Computed properties of Ca2TiNbSe6 (P-3m1)

Ca2TiNbSe6 was modelled from Ba2TiNbS6 (P-3m1; itself made from BaTiS3 by substitution) by replacing S by Se, then replacing Ba by Ca.

Structure relaxed by PBEsol in the program Quantum ESPRESSO. Relaxed separately: the machine-learned potential PET-OMAD-S and LDA (VASP).

Computing times, on virtual CPUs of a shared server
Method | k-points | One run
PBEsol (Quantum ESPRESSO) | 5×5×6 | 3.8 min on 8 CPUs
LDA (VASP) | 5×5×6 | not given
r2SCAN (VASP) | 5×5×6 | not given
PET-OMAD-S | n/a | under 1 s on 1 CPU
One run is the wall time to compute the 10-atom cell from scratch, at fixed geometry with those k-points, plus any analysis of its bands, orbitals and charges, which differs between methods.

A machine-learned potential finds that this structure, once disturbed, distorts and gains at least 152 meV per atom. The density of states is a broadened average over interpolated bands, and can be 20% or more from the value at the Fermi level itself.

The crystal is trigonal (P-3m1). Its primitive cell in extended XYZ format, in Å:
10
Lattice="6.8298 0 0 -3.4149 5.9148 0 0 0 5.7781" pbc="T T T"
Se 5.004 1.054 4.356
Se 1.589 4.86 1.422
Se 0 2.109 1.422
Se 3.415 3.806 4.356
Se -1.589 4.86 1.422
Se 1.826 1.054 4.356
Ti 0 0 0
Nb 0 0 2.889
Ca 0 3.943 4.623
Ca 3.415 1.972 1.155

At 0 K, local-orbital PBE in the program CP2K finds it unstable, with imaginary vibration at the zone centre (down to 94i cm⁻¹).

Property | PBEsol | PET-OMAD-S | LDA
Formation energy (eV/atom) | −1.159 | −1.162 | −1.158
Volume per atom (Å³) | 23.34 | 23.61 | 22.79
Density of states at E_F (states/eV per atom) | 0.19 | n/a | 0.22
Highest phonon at Γ (cm⁻¹) | n/a | 298 | n/a

It has no band gap in PBEsol, and the states at the Fermi level are mainly Se p and Nb d.